Monoclinic NbVB6 from first principles

This crystal was modelled from VB3 (C2/m) by replacing 50% of the V by Mn in an ordered pattern, then replacing Mn by Nb.

How was it computed?
r2SCAN: meta-GGA DFT (our DFT code), gave the structure
HSE06: hybrid DFT (our DFT code), relaxed for itself
PBEsol: plane-wave DFT (our DFT code), relaxed for itself

Computing times, on virtual CPUs of a shared AMD EPYC server
Method | k-points | One run
r2SCAN (our DFT code) | 14×14×7 | 2.4 min on 1 CPU
r2SCAN (VASP) | 14×14×7 | not given
PBEsol (our DFT code) | 14×14×7 | 89 s on 1 CPU
TPSS (VASP) | 14×14×7 | not given
HSE06 (our DFT code) | 11×11×6 | 89 s on 4 CPUs
One run is the wall time to compute the 8-atom cell from scratch, at fixed geometry with those k-points, plus any analysis of its bands, orbitals and charges, which differs between methods.

HSE06 tends to make a metal's bands too wide and its moments too large, so a GGA is often nearer to measurement. The density of states is a broadened average over interpolated bands, and can be 20% or more from the value at the Fermi level itself.

Where are the atoms?
data_NbVB6
_symmetry_space_group_name_H-M 'Cm'
_symmetry_Int_Tables_number 8
_cell_length_a 7.869
_cell_length_b 3.004
_cell_length_c 6.049
_cell_angle_alpha 90
_cell_angle_beta 109.56
_cell_angle_gamma 90
loop_
_atom_site_label
_atom_site_fract_x
_atom_site_fract_y
_atom_site_fract_z
B1 0.9477 0 0.2891
B2 0.0487 0 0.7032
B3 0.8068 0 0.4667
B4 0.186 0 0.5167
B5 0.5401 0 0.8818
B6 0.4686 0 0.1344
Nb1 0.8096 0 0.837
V1 0.1924 0 0.1711

What does the calculation predict?
Formation energy (eV/atom): r2SCAN gives −0.457, HSE06 gives −0.494, PBEsol gives −0.483
Volume per atom (Å³): r2SCAN gives 8.42, HSE06 gives 8.30, PBEsol gives 8.30
Bulk modulus (GPa): HSE06 gives 279, PBEsol gives 272
Density of states at E_F (states/eV per atom): r2SCAN gives 0.14, HSE06 gives 0.11, PBEsol gives 0.14
Shear modulus (GPa): HSE06 gives 249, PBEsol gives 236

It has no band gap in r2SCAN, and the states at the Fermi level are mainly V d and Nb d. It has none in HSE06 either. The hybrid HISS in our DFT code has no result, as its electronic state failed the program's own checks.

What is known of its stability?
At 0 K, PBEsol finds no imaginary vibration at the zone centre.